Relaxed structures: Al2PAs

Biaxial strain was applied to Al2PAs in the (0001) plane. Positive strain is tensile. Indices refer to the conventional cell of the ordered crystal (P3m1). On the cubic axes of the simpler crystal in which P and As aren't told apart, (0001) is of the type {111}. The atoms and the rest of the lattice relaxed, so that the only stress is the imposed one.

Al2PAs (P3m1), -0.75% biaxial strain in the (0001) plane, relaxed in r2SCAN (our DFT code):
{"group": "P3m1", "cell": {"a": 3.914, "c": 19.396}, "sites": [["Al", "1a", 0, 0, 0.0056], ["Al", "1a", 0, 0, 0.5012], ["Al", "1b", "1/3", "2/3", 0.1677], ["Al", "1b", "1/3", "2/3", 0.6631], ["Al", "1c", "2/3", "1/3", 0.3298], ["Al", "1c", "2/3", "1/3", 0.8344], ["As", "1b", "1/3", "2/3", 0.7896], ["As", "1c", "2/3", "1/3", 0.4563], ["As", "1c", "2/3", "1/3", 0.9607], ["P", "1a", 0, 0, 0.1279], ["P", "1a", 0, 0, 0.6235], ["P", "1b", "1/3", "2/3", 0.2901]]}

Al2PAs (P3m1), -0.75% biaxial strain in the (0001) plane, relaxed in PBEsol (VASP):
{"group": "P3m1", "cell": {"a": 3.912, "c": 19.397}, "sites": [["Al", "1a", 0, 0, 0.0061], ["Al", "1a", 0, 0, 0.5013], ["Al", "1b", "1/3", "2/3", 0.1678], ["Al", "1b", "1/3", "2/3", 0.6628], ["Al", "1c", "2/3", "1/3", 0.3295], ["Al", "1c", "2/3", "1/3", 0.8345], ["As", "1b", "1/3", "2/3", 0.7894], ["As", "1c", "2/3", "1/3", 0.456], ["As", "1c", "2/3", "1/3", 0.9609], ["P", "1a", 0, 0, 0.1282], ["P", "1a", 0, 0, 0.6234], ["P", "1b", "1/3", "2/3", 0.2901]]}

Al2PAs (P3m1), +0.75% biaxial strain in the (0001) plane, relaxed in r2SCAN (our DFT code):
{"group": "P3m1", "cell": {"a": 3.973, "c": 19.252}, "sites": [["Al", "1a", 0, 0, 0.005], ["Al", "1a", 0, 0, 0.5006], ["Al", "1b", "1/3", "2/3", 0.1672], ["Al", "1b", "1/3", "2/3", 0.6626], ["Al", "1c", "2/3", "1/3", 0.3293], ["Al", "1c", "2/3", "1/3", 0.8338], ["As", "1b", "1/3", "2/3", 0.7902], ["As", "1c", "2/3", "1/3", 0.4569], ["As", "1c", "2/3", "1/3", 0.9613], ["P", "1a", 0, 0, 0.1284], ["P", "1a", 0, 0, 0.624], ["P", "1b", "1/3", "2/3", 0.2906]]}

Al2PAs (P3m1), +0.75% biaxial strain in the (0001) plane, relaxed in PBEsol (VASP):
{"group": "P3m1", "cell": {"a": 3.971, "c": 19.237}, "sites": [["Al", "1a", 0, 0, 0.0055], ["Al", "1a", 0, 0, 0.5007], ["Al", "1b", "1/3", "2/3", 0.1672], ["Al", "1b", "1/3", "2/3", 0.6622], ["Al", "1c", "2/3", "1/3", 0.3289], ["Al", "1c", "2/3", "1/3", 0.8339], ["As", "1b", "1/3", "2/3", 0.79], ["As", "1c", "2/3", "1/3", 0.4567], ["As", "1c", "2/3", "1/3", 0.9615], ["P", "1a", 0, 0, 0.1288], ["P", "1a", 0, 0, 0.6239], ["P", "1b", "1/3", "2/3", 0.2906]]}

Al2PAs (P3m1), +1.5% biaxial strain in the (0001) plane, relaxed in r2SCAN (our DFT code):
{"group": "P3m1", "cell": {"a": 4.003, "c": 19.184}, "sites": [["Al", "1a", 0, 0, 0.0048], ["Al", "1a", 0, 0, 0.5004], ["Al", "1b", "1/3", "2/3", 0.167], ["Al", "1b", "1/3", "2/3", 0.6624], ["Al", "1c", "2/3", "1/3", 0.3291], ["Al", "1c", "2/3", "1/3", 0.8336], ["As", "1b", "1/3", "2/3", 0.7905], ["As", "1c", "2/3", "1/3", 0.4572], ["As", "1c", "2/3", "1/3", 0.9616], ["P", "1a", 0, 0, 0.1286], ["P", "1a", 0, 0, 0.6242], ["P", "1b", "1/3", "2/3", 0.2908]]}

Al2PAs (P3m1), +1.5% biaxial strain in the (0001) plane, relaxed in PBEsol (VASP):
{"group": "P3m1", "cell": {"a": 4.001, "c": 19.161}, "sites": [["Al", "1a", 0, 0, 0.0052], ["Al", "1a", 0, 0, 0.5004], ["Al", "1b", "1/3", "2/3", 0.167], ["Al", "1b", "1/3", "2/3", 0.662], ["Al", "1c", "2/3", "1/3", 0.3287], ["Al", "1c", "2/3", "1/3", 0.8336], ["As", "1b", "1/3", "2/3", 0.7904], ["As", "1c", "2/3", "1/3", 0.457], ["As", "1c", "2/3", "1/3", 0.9618], ["P", "1a", 0, 0, 0.129], ["P", "1a", 0, 0, 0.6242], ["P", "1b", "1/3", "2/3", 0.2909]]}

Al2PAs (P3m1), +1.5% biaxial strain in the (0001) plane, other dimensions held, relaxed in r2SCAN (our DFT code):
{"group": "P3m1", "cell": {"a": 4.003, "c": 19.323}, "sites": [["Al", "1a", 0, 0, 0.0049], ["Al", "1a", 0, 0, 0.5005], ["Al", "1b", "1/3", "2/3", 0.1671], ["Al", "1b", "1/3", "2/3", 0.6626], ["Al", "1c", "2/3", "1/3", 0.3293], ["Al", "1c", "2/3", "1/3", 0.8337], ["As", "1b", "1/3", "2/3", 0.7904], ["As", "1c", "2/3", "1/3", 0.457], ["As", "1c", "2/3", "1/3", 0.9614], ["P", "1a", 0, 0, 0.1284], ["P", "1a", 0, 0, 0.624], ["P", "1b", "1/3", "2/3", 0.2906]]}

Al2PAs (P3m1), +1.5% biaxial strain in the (0001) plane, other dimensions held, relaxed in PBEsol (VASP):
{"group": "P3m1", "cell": {"a": 4.001, "c": 19.316}, "sites": [["Al", "1a", 0, 0, 0.0054], ["Al", "1a", 0, 0, 0.5006], ["Al", "1b", "1/3", "2/3", 0.1672], ["Al", "1b", "1/3", "2/3", 0.6622], ["Al", "1c", "2/3", "1/3", 0.3289], ["Al", "1c", "2/3", "1/3", 0.8338], ["As", "1b", "1/3", "2/3", 0.7902], ["As", "1c", "2/3", "1/3", 0.4568], ["As", "1c", "2/3", "1/3", 0.9617], ["P", "1a", 0, 0, 0.1288], ["P", "1a", 0, 0, 0.624], ["P", "1b", "1/3", "2/3", 0.2906]]}
